Pb2IrRhN2 (Pmmm)

Pb2IrRhN2 was modelled from Sr2IrRhN2 (Pmmm) by replacing Sr by Pb.

The geometry is from r2SCAN (our DFT code, 500 eV cutoff) under symmetry constraints. Values from the hybrid HSE06 (our DFT code), PBEsol (our DFT code) and r2SCAN+SOC (our DFT code) follow a separate relaxation.

Computing times, on virtual CPUs of a shared AMD EPYC server
Method | k-points | One run
r2SCAN (our DFT code) | 11×11×5 | 77 s on 1 CPU
r2SCAN (VASP) | 11×11×5 | not given
PBEsol (our DFT code) | 11×11×5 | 43 s on 1 CPU
r2SCAN+SOC (our DFT code) | 11×11×5 | 72 s on 2 CPUs
rMS-RPBEl (VASP) | 11×11×5 | not given
HISS (our DFT code) | 9×9×4 | 64 s on 4 CPUs
HSE06 (our DFT code) | 9×9×4 | 62 s on 4 CPUs
PBEsol+DMFT (w2dynamics) | 10×10×4 | not given
One run is the wall time to compute the 6-atom cell from scratch, at fixed geometry with those k-points, plus any analysis of its bands, orbitals and charges, which differs between methods. DMFT's k-points and times are for primitive cells, which can have fewer atoms, and one run covers its bands and all the iterations of its loop.

A machine-learned potential finds that this structure, once disturbed, distorts and gains at least 107 meV per atom. HSE06 tends to make a metal's bands too wide and its moments too large, so a GGA is often nearer to measurement. The density of states is a broadened average over interpolated bands, and can be 20% or more from the value at the Fermi level itself.

Property | Method and value
Formation energy (eV/atom) | r2SCAN gives 0.407, HSE06 gives 0.497, PBEsol gives 0.416, r2SCAN+SOC gives 0.494
Volume per atom (Å³) | r2SCAN gives 18.75, HSE06 gives 18.74, PBEsol gives 18.32, r2SCAN+SOC gives 18.83
Density of states at E_F (states/eV per atom) | r2SCAN gives 0.34, HSE06 gives 0.30, PBEsol gives 0.36, r2SCAN+SOC gives 0.40
Highest phonon at Γ (cm⁻¹) | r2SCAN gives 834, HSE06 gives 851, PBEsol gives 862

It has no band gap in r2SCAN. It has none in HISS or HSE06 either. Local-orbital vdW-DF in the program SIESTA disagrees on the formation energy, giving 0.241 eV/atom. rMS-RPBEl in the program VASP disagrees on the formation energy, giving 0.638 eV/atom. Dynamical mean-field theory (PBEsol+DMFT in w2dynamics; U = 4.5 eV and J = 0.67 eV on Rh d; a static U of 6 eV on N p) describes the paramagnet at 600 K. Such results depend on U and J, and some true Mott insulators stay metals. The paramagnet is a Fermi liquid. It has a mass enhancement of 1.0 and no large unscreened d moment.

At 0 K, r2SCAN finds it unstable, with imaginary vibration at the zone centre (down to 36i cm⁻¹). In r2SCAN it is unstable against its elements.

The crystal is orthorhombic (Pmmm). Its primitive cell in POSCAR format:
Pb2IrRhN2
1.0
3.6972 0 0
0 3.7221 0
0 0 8.1755
N Pb Rh Ir
2 2 1 1
Direct
0.5 0 0
0 0.5 0.5
0 0 0.2459
0 0 0.7541
0.5 0.5 0
0.5 0.5 0.5